Ca4Au2PbBi (R-3m)

Ca4Au2PbBi was derived from Ca4Ag2PbBi (R-3m; itself made from Ca2AgBi by substitution) by replacing Ag by Au.

How was it computed?
PBE: plane-wave DFT (VASP), gave the structure
PET-OMAD-S: machine-learned potential, relaxed for itself

Computing times, on virtual CPUs of a shared server
Method | k-points | One run
PBE (VASP) | 7×7×7 | 3.4 min on 2 CPUs
r2SCAN+rVV10 (VASP) | 7×7×7 | 22 min on 4 CPUs
PET-OMAD-S | n/a | under 1 s on 1 CPU
One run is the wall time to compute the 8-atom cell from scratch, at fixed geometry with those k-points, plus any analysis of its bands, orbitals and charges, which differs between methods.

The density of states is a broadened average over interpolated bands, and can be 20% or more from the value at the Fermi level itself.

Where are the atoms?
The crystal is trigonal (R-3m). Its primitive cell in extended XYZ format, in Å:
8
Lattice="2.6658 4.6173 0 5.3316 0 0 -2.6658 -1.5391 -8.9253" pbc="T T T"
Ca 5.332 3.078 -5.621
Ca 2.666 1.539 -7.77
Ca 2.666 1.539 -1.155
Ca 0 0 -3.304
Au 0 0 -7.005
Au 5.332 3.078 -1.921
Pb 0 0 0
Bi 2.666 1.539 -4.463

What is known of its stability?
At 0 K, PET-OMAD-S finds no imaginary vibration in a supercell of 32 atoms.

What does the calculation predict?
Property | Method and value
Formation energy (eV/atom) | PBE gives −0.748, PET-OMAD-S gives −0.744
Volume per atom (Å³) | PBE gives 27.46, PET-OMAD-S gives 26.07
Bulk modulus (GPa) | PET-OMAD-S gives 41
Density of states at E_F (states/eV per atom) | PBE gives 0.34

It has no band gap in PBE. With 10×10×10 k-points in place of 7×7×7, PBE gives a density of states at E_F of 0.31 states/eV per atom.